Magnetic moments of Co2ZrO4 (P41)

The starting structure is that of Mg2TiO4 (P4122), with Mg replaced by Co, and Ti replaced by Zr.

Method
VASP relaxed the atoms and the lattice in PBE+U, with PBE PAW potentials (O, Co, Zr_sv), a 520 eV cutoff, Gaussian smearing of 0.05 eV, U = 3.32 eV on Co d and 4×4×3 k-points along the computed cell's own vectors. r2SCAN was run once at that geometry, with no U, from the same starting spins. The spins are collinear and spin–orbit coupling is left out, so no moment has an orbital part. An atom's moment is the part within a sphere round it, so the atoms' moments needn't add up to the cell's. In a test, such moments on V to Ni lay typically 0.2 to 0.4 μB from measured ordered moments. In a test, a search of spin orders like the one below ended with antiparallel spins for three in four known antiferromagnets, and with parallel ones for seven in eight ferromagnets.

Computing times, on virtual CPUs of a shared server
Method | k-points | Work | Runs | Total CPU time
PBE+U (VASP) | 4×4×3 | 1 cell of 28 atoms, relaxed | 8 | 18 h
r2SCAN (VASP) | 4×4×3 | 1 cell of 28 atoms, fixed geometry | 1 | 2.4 h
A total includes any relaxation, mostly from another method's geometry, and further runs for band edges, spin states, other properties or references, whose cells and meshes can differ.

The relaxed crystal lies within 0.1 Å of the higher symmetry P4122. In a test of crystals so near a higher symmetry, about one in twenty had stopped over 1 meV per atom short of its minimum. The PBE+U formation energy is against the pure elements, each relaxed by the same method but with no U on Co. It includes the fitted corrections of Wang et al. (2021) that the Materials Project uses: −0.687 eV for each O and −1.638 eV for each Co. In a test on known compounds, such values lay typically 0.05 eV per atom from measured enthalpies, and over 0.18 in one case of ten. It doesn't show whether the crystal is stable against other compounds.

Results
Property | Method and value
Net spin moment of the 28-atom cell | PBE+U gives 0.00 μB, r2SCAN gives 0.00 μB
Formation energy | PBE+U gives −2.373 eV/atom
Volume | PBE+U gives 12.05 Å³ per atom

In PBE+U the state given has antiparallel spins that cancel, and a gap at the computed k-points. Its spins started with sizes of 4 μB on Co. The crystal was first relaxed from a start with parallel spins, and two other patterns of signs were then tried at that geometry. The lower lay 279 meV per atom of Co below the first state, so it was relaxed in its turn and is the one given. The first had parallel spins, with a net moment of 24.00 μB for this cell. An order that wasn't tried may lie lower. The relaxation kept the symmetry of the atoms and their starting spins. Any distortions of under 0.02 Å were then averaged out. The crystal started in the space group P4122 and ended in P41. That change may belong to this one state at 0 K, and need not be seen in a sample.

Structure
The crystal is tetragonal (P41). Its 28-atom cell in fractional coordinates:
a, b, c = 6.221, 6.221, 8.719 Å; α, β, γ = 90°, 90°, 90°
O 0.0031 0.2536 0.7598
O 0.0041 0.7477 0.7404
O 0.2577 0.4777 0.9908
O 0.2572 0.5234 0.5098
O 0.2523 0.0041 0.9904
O 0.2536 0.9969 0.5098
O 0.4766 0.2572 0.7598
O 0.4777 0.7423 0.7408
O 0.5223 0.2577 0.2408
O 0.5234 0.7428 0.2598
O 0.7477 0.9959 0.4904
O 0.7464 0.0031 0.0098
O 0.7428 0.4766 0.0098
O 0.7423 0.5223 0.4908
O 0.9959 0.2523 0.2404
O 0.9969 0.7464 0.2598
Co 0.0009 0.2292 0.9991
Co 0.9991 0.7708 0.4991
Co 0.2292 0.9991 0.7491
Co 0.2558 0.2568 0.3748
Co 0.2568 0.7442 0.1248
Co 0.7432 0.2558 0.6248
Co 0.7442 0.7432 0.8748
Co 0.7708 0.0009 0.2491
Zr 0.2245 0.4999 0.7503
Zr 0.5001 0.2245 0.0003
Zr 0.4999 0.7755 0.5003
Zr 0.7755 0.5001 0.2503

Spin moments in μB, in the same order of atoms:
PBE+U: −0.03 0.04 0.00 0.06 −0.04 0.03 −0.06 0.00 0.00 −0.06 −0.04 0.03 0.06 0.00 0.04 −0.03 2.69 2.69 −2.69 2.70 −2.70 −2.70 2.70 −2.69 0.00 0.00 0.00 0.00
r2SCAN: −0.04 0.06 0.00 0.09 −0.06 0.04 −0.09 0.00 0.00 −0.09 −0.06 0.04 0.09 0.00 0.06 −0.04 2.64 2.64 −2.64 2.64 −2.64 −2.64 2.64 −2.64 0.00 0.00 0.00 0.00